Magnetic moments of YMn3Fe4O12 (Immm)

The starting structure is that of YFe4Cu3O12 (Im-3), with Cu replaced by Mn.

VASP relaxed the atoms and the lattice in PBE+U, with PBE PAW potentials (O, Mn_pv, Fe_pv, Y_sv), a 520 eV cutoff, Gaussian smearing of 0.05 eV, U = 3.9 eV on Mn d, U = 5.3 eV on Fe d and 4×4×4 k-points along the computed cell's own vectors. r2SCAN was run once at that geometry, with no U, from the same starting spins. The spins are collinear and spin–orbit coupling is left out, so no moment has an orbital part. An atom's moment is the part within a sphere round it, so the atoms' moments needn't add up to the cell's. In a test, such moments on V to Ni lay typically 0.2 to 0.4 μB from measured ordered moments. In a test, a search of spin orders like the one below ended with antiparallel spins for three in four known antiferromagnets, and with parallel ones for seven in eight ferromagnets.

Computing times, on virtual CPUs of a shared Intel Xeon server
Method | k-points | Work | Runs | Total CPU time
PBE+U (VASP) | 4×4×4 | 1 cell of 20 atoms, relaxed | 6 | 70 min
r2SCAN (VASP) | 4×4×4 | 1 cell of 20 atoms, fixed geometry | 1 | 39 min
A total includes any relaxation, mostly from another method's geometry, and further runs for band edges, spin states, other properties or references, whose cells and meshes can differ.

The relaxed crystal lies within 0.1 Å of the higher symmetry Im-3. In a test of crystals so near a higher symmetry, about one in twenty had stopped over 1 meV per atom short of its minimum. The PBE+U formation energy is against the pure elements, each relaxed by the same method but with no U on Mn or Fe. It includes the fitted corrections of Wang et al. (2021) that the Materials Project uses: −0.687 eV for each O, −1.668 eV for each Mn and −2.256 eV for each Fe. In a test on known compounds, such values lay typically 0.05 eV per atom from measured enthalpies, and over 0.18 in one case of ten. It doesn't show whether the crystal is stable against other compounds.

Net spin moment of the 20-atom cell: PBE+U gives 4.00 μB, r2SCAN gives 4.00 μB
Formation energy: PBE+U gives −2.079 eV/atom
Volume: PBE+U gives 10.63 Å³ per atom

In PBE+U the state given has antiparallel spins that don't cancel, and a gap at the computed k-points. Its spins started with sizes of 5 μB on Mn and 5 μB on Fe. The crystal was first relaxed from a start with parallel spins, and two other patterns of signs were then tried at that geometry. The lower lay 81 meV per atom of Fe or Mn below the first state, so it was relaxed in its turn and is the one given. The first had parallel spins, with a net moment of 32.00 μB for this cell. An order that wasn't tried may lie lower. The relaxation kept the symmetry of the atoms and their starting spins. Any distortions of under 0.02 Å were then averaged out. The crystal started in the space group Im-3 and ended in Immm. That change may belong to this one state at 0 K, and need not be seen in a sample.

The crystal is orthorhombic (Immm). Its 20-atom cell in fractional coordinates:
a, b, c = 6.513, 6.513, 6.513 Å; α, β, γ = 109.58°, 109.35°, 109.49°
O 0.1708 0.8647 0.694
O 0.8292 0.1353 0.306
O 0.8292 0.5232 0.694
O 0.1708 0.4768 0.306
O 0.8656 0.6943 0.1713
O 0.1344 0.3057 0.8287
O 0.523 0.6943 0.8287
O 0.477 0.3057 0.1713
O 0.6938 0.1718 0.8656
O 0.3062 0.8282 0.1344
O 0.6938 0.8282 0.522
O 0.3062 0.1718 0.478
Mn 0.5 0 0.5
Mn 0 0.5 0.5
Mn 0.5 0.5 0
Fe 0 0.5 0
Fe 0.5 0.5 0.5
Fe 0 0 0.5
Fe 0.5 0 0
Y 0 0 0

Spin moments in μB, in the same order of atoms:
PBE+U: −0.16 −0.16 0.12 0.12 0.05 0.05 0.05 0.05 −0.04 −0.04 −0.04 −0.04 3.92 3.90 −3.92 4.27 4.27 −4.26 −4.26 0.02
r2SCAN: −0.18 −0.18 0.18 0.18 0.03 0.03 0.03 0.03 −0.03 −0.03 −0.03 −0.03 3.79 3.76 −3.78 4.06 4.06 −4.05 −4.05 0.02